Relaxed structures: GeSiCSn

Films of GeSiCSn with (11-20) faces were cut to different thicknesses. Each has the bulk's composition, and bare surfaces. Indices refer to the conventional cell of the ordered crystal (R3m). The in-plane lattice was held at the bulk's, and all atoms relaxed.

The (11-20) surface of GeSiCSn (R3m), 7.4 Å film, relaxed in PBEsol (GPAW):
16
Lattice="6.4969 0.0027 0 -2.1397 6.0891 0 0 0 18.5867" pbc="T T F"
Ge 2.961 0.086 5.908
C -0.781 3.006 6.779
Si 0.758 3.924 6.808
Sn 5.381 0.906 6.875
Si 2.042 0.537 8.183
C -1.894 6.078 8.323
Ge 2.178 2.912 8.407
Sn 4.604 3.872 8.396
Sn 5.674 0.828 10.191
Ge 1.108 5.957 10.179
C -0.824 3.033 10.263
Si 0.972 3.581 10.404
Sn 4.311 3.951 11.712
Si 1.828 0.88 11.778
C -1.85 6.051 11.807
Ge 1.891 3.13 12.679
